Nb2SnWS4Se4 (Pmm2)

This crystal was derived from NbWS2Se2 (Pmm2; itself made from WS2 by substitution) by replacing 50% of the W by Sn in an ordered pattern.

How was it computed?
PBE+D3(BJ): plane-wave DFT (GPAW), gave the structure
r2SCAN: meta-GGA DFT (VASP), at the PBE+D3(BJ) geometry

Computing times, on virtual CPUs of a shared server
Method | k-points | One run
PBE+D3(BJ) (GPAW) | 10×3×6 | 4.1 min on 8 CPUs
r2SCAN (VASP) | 10×3×6 | not given
One run is the wall time to compute the 12-atom cell from scratch, at fixed geometry with those k-points, plus any analysis of its bands, orbitals and charges, which differs between methods.

The density of states is a broadened average over interpolated bands, and can be 20% or more from the value at the Fermi level itself. The formation energy's elemental references include the S8 molecule.

Where are the atoms?
data_Nb2SnWS4Se4
_symmetry_space_group_name_H-M 'Pmm2'
_symmetry_Int_Tables_number 25
_cell_length_a 3.407
_cell_length_b 12.14
_cell_length_c 5.948
_cell_angle_alpha 90
_cell_angle_beta 90
_cell_angle_gamma 90
loop_
_atom_site_label
_atom_site_fract_x
_atom_site_fract_y
_atom_site_fract_z
S1 0 0.1321 0.8571
S2 0.5 0.1301 0.3124
Se1 0.5 0.3614 0.6607
Se2 0 0.3665 0.1694
Nb1 0 0.5 0.8246
Nb2 0 0 0.1699
Sn1 0.5 0 0.6674
W1 0.5 0.5 0.3389

What does the calculation predict?
Property | PBE+D3(BJ) | r2SCAN
Formation energy (eV/atom) | −0.655 | n/a
Volume per atom (Å³) | 20.50 | n/a
Density of states within 0.4 eV of E_F (states/eV per atom) | 0.45 | 0.41

It has no band gap in PBE+D3(BJ), and the states at the Fermi level are mainly Nb d and W d. The tight-binding model GFN1-xTB has no result, as it relaxes the crystal to another structure.